Relaxed structures: GeSn2N4

A uniaxial stress strained GeSn2N4 along [001]. Positive strain is tensile. Indices refer to the conventional cell of the ordered crystal (P21/m). On the hexagonal axes of the simpler crystal in which Sn and Ge aren't told apart, [001] is of the type <11-20>. The atoms and the rest of the lattice relaxed, so that the only stress is the imposed one.

GeSn2N4 (P21/m), relaxed in r2SCAN (VASP):
{"group": "P2_1/m", "cell": {"a": 8.556, "b": 3.318, "c": 8.635, "beta": 119.17}, "sites": [["Ge", "2e", 0.4118, 0.75, 0.2411], ["N", "2e", 0.0177, 0.75, 0.326], ["N", "2e", 0.3226, 0.75, 0.9974], ["N", "2e", 0.341, 0.25, 0.2977], ["N", "2e", 0.344, 0.25, 0.6694], ["Sn", "2e", 0.1716, 0.25, 0.4044], ["Sn", "2e", 0.252, 0.25, 0.8461]]}

GeSn2N4 (P21/m), relaxed in AM05 (SIESTA):
{"group": "P2_1/m", "cell": {"a": 8.527, "b": 3.342, "c": 8.688, "beta": 118.65}, "sites": [["Ge", "2e", 0.408, 0.75, 0.2451], ["N", "2e", 0.0086, 0.75, 0.3377], ["N", "2e", 0.3281, 0.75, 0.003], ["N", "2e", 0.3338, 0.25, 0.2984], ["N", "2e", 0.348, 0.25, 0.6709], ["Sn", "2e", 0.165, 0.25, 0.41], ["Sn", "2e", 0.2592, 0.25, 0.8515]]}

GeSn2N4 (P21/m), -2% uniaxial strain along [001], relaxed in PBEsol (VASP):
{"group": "P2_1/m", "cell": {"a": 8.434, "b": 3.318, "c": 8.547, "beta": 118.24}, "sites": [["Ge", "2e", 0.2509, 0.25, 0.4197], ["N", "2e", 0.0037, 0.25, 0.3228], ["N", "2e", 0.3077, 0.75, 0.3498], ["N", "2e", 0.3216, 0.25, 0.0156], ["N", "2e", 0.3311, 0.25, 0.6592], ["Sn", "2e", 0.1481, 0.25, 0.7485], ["Sn", "2e", 0.4024, 0.75, 0.1679]]}

GeSn2N4 (P21/m), -2% uniaxial strain along [001], relaxed in AM05 (SIESTA):
{"group": "P2_1/m", "cell": {"a": 8.515, "b": 3.35, "c": 8.568, "beta": 117.86}, "sites": [["Ge", "2e", 0.2539, 0.25, 0.4176], ["N", "2e", 0.007, 0.25, 0.3253], ["N", "2e", 0.3108, 0.75, 0.3469], ["N", "2e", 0.3295, 0.25, 0.6572], ["N", "2e", 0.3315, 0.25, 0.0099], ["Sn", "2e", 0.1443, 0.25, 0.7446], ["Sn", "2e", 0.4072, 0.75, 0.1639]]}

GeSn2N4 (P21/m), -1% uniaxial strain along [001], relaxed in PBEsol (VASP):
{"group": "P2_1/m", "cell": {"a": 8.52, "b": 3.313, "c": 8.532, "beta": 118.62}, "sites": [["Ge", "2e", 0.2471, 0.25, 0.4154], ["N", "2e", 0.0019, 0.25, 0.3234], ["N", "2e", 0.3032, 0.75, 0.3448], ["N", "2e", 0.3248, 0.25, 0.015], ["N", "2e", 0.3307, 0.25, 0.6568], ["Sn", "2e", 0.1499, 0.25, 0.7468], ["Sn", "2e", 0.4041, 0.75, 0.1686]]}

GeSn2N4 (P21/m), -1% uniaxial strain along [001], relaxed in AM05 (SIESTA):
{"group": "P2_1/m", "cell": {"a": 8.547, "b": 3.346, "c": 8.601, "beta": 118.24}, "sites": [["Ge", "2e", 0.4127, 0.75, 0.2494], ["N", "2e", 0.0091, 0.75, 0.335], ["N", "2e", 0.3268, 0.75, 0.0049], ["N", "2e", 0.3402, 0.25, 0.3046], ["N", "2e", 0.3455, 0.25, 0.6707], ["Sn", "2e", 0.1644, 0.25, 0.4088], ["Sn", "2e", 0.2573, 0.25, 0.8535]]}

GeSn2N4 (P21/m), +1% uniaxial strain along [001], relaxed in PBEsol (VASP):
{"group": "P2_1/m", "cell": {"a": 8.507, "b": 3.304, "c": 8.675, "beta": 119.23}, "sites": [["Ge", "2e", 0.1681, 0.75, 0.7601], ["N", "2e", 0.0411, 0.25, 0.7045], ["N", "2e", 0.3144, 0.25, 0.3294], ["N", "2e", 0.3234, 0.75, 0.6703], ["N", "2e", 0.3252, 0.75, 0.0011], ["Sn", "2e", 0.2359, 0.75, 0.4067], ["Sn", "2e", 0.4091, 0.25, 0.1533]]}

GeSn2N4 (P21/m), +1% uniaxial strain along [001], relaxed in AM05 (SIESTA):
{"group": "P2_1/m", "cell": {"a": 8.509, "b": 3.338, "c": 8.761, "beta": 118.95}, "sites": [["Ge", "2e", 0.1624, 0.75, 0.7591], ["N", "2e", 0.0348, 0.25, 0.7079], ["N", "2e", 0.3204, 0.75, 0.6708], ["N", "2e", 0.3283, 0.75, 0.9985], ["N", "2e", 0.3321, 0.25, 0.34], ["Sn", "2e", 0.2452, 0.75, 0.4106], ["Sn", "2e", 0.4118, 0.25, 0.1502]]}

GeSn2N4 (P21/m), +2% uniaxial strain along [001], relaxed in PBEsol (VASP):
{"group": "P2_1/m", "cell": {"a": 8.492, "b": 3.3, "c": 8.657, "beta": 118.44}, "sites": [["Ge", "2e", 0.1677, 0.75, 0.7637], ["N", "2e", 0.0407, 0.25, 0.7087], ["N", "2e", 0.3167, 0.25, 0.3316], ["N", "2e", 0.3217, 0.75, 0.6706], ["N", "2e", 0.3273, 0.75, 0.0024], ["Sn", "2e", 0.236, 0.75, 0.4076], ["Sn", "2e", 0.4123, 0.25, 0.1548]]}

GeSn2N4 (P21/m), +2% uniaxial strain along [001], relaxed in r2SCAN (VASP):
{"group": "P2_1/m", "cell": {"a": 8.529, "b": 3.31, "c": 8.673, "beta": 118.4}, "sites": [["Ge", "2e", 0.1701, 0.75, 0.7656], ["N", "2e", 0.0424, 0.25, 0.7096], ["N", "2e", 0.3127, 0.25, 0.3304], ["N", "2e", 0.3227, 0.75, 0.6704], ["N", "2e", 0.3284, 0.75, 0.0051], ["Sn", "2e", 0.2331, 0.75, 0.4068], ["Sn", "2e", 0.4116, 0.25, 0.1568]]}

GeSn2N4 (P21/m), +2% uniaxial strain along [001], relaxed in AM05 (SIESTA):
{"group": "P2_1/m", "cell": {"a": 8.501, "b": 3.334, "c": 8.736, "beta": 118.14}, "sites": [["Ge", "2e", 0.1623, 0.75, 0.7628], ["N", "2e", 0.0347, 0.25, 0.7129], ["N", "2e", 0.3184, 0.75, 0.6705], ["N", "2e", 0.3313, 0.75, 0.9996], ["N", "2e", 0.3338, 0.25, 0.3414], ["Sn", "2e", 0.2445, 0.75, 0.4106], ["Sn", "2e", 0.4158, 0.25, 0.1517]]}

GeSn2N4 (P21/m), +2% uniaxial strain along [001], other dimensions held, relaxed in PBEsol (VASP):
{"group": "P2_1/m", "cell": {"a": 8.559, "b": 3.308, "c": 8.736, "beta": 119.01}, "sites": [["Ge", "2e", 0.1706, 0.75, 0.7631], ["N", "2e", 0.043, 0.25, 0.7059], ["N", "2e", 0.3125, 0.25, 0.3304], ["N", "2e", 0.3241, 0.75, 0.6713], ["N", "2e", 0.3255, 0.75, 0.0031], ["Sn", "2e", 0.2335, 0.75, 0.4076], ["Sn", "2e", 0.4085, 0.25, 0.1556]]}

GeSn2N4 (P21/m), +2% uniaxial strain along [001], other dimensions held, relaxed in AM05 (SIESTA):
{"group": "P2_1/m", "cell": {"a": 8.568, "b": 3.342, "c": 8.831, "beta": 118.78}, "sites": [["Ge", "2e", 0.1655, 0.75, 0.7611], ["N", "2e", 0.037, 0.25, 0.7068], ["N", "2e", 0.3223, 0.75, 0.6719], ["N", "2e", 0.3279, 0.75, 0.9999], ["N", "2e", 0.3288, 0.25, 0.34], ["Sn", "2e", 0.2421, 0.75, 0.4112], ["Sn", "2e", 0.4102, 0.25, 0.152]]}
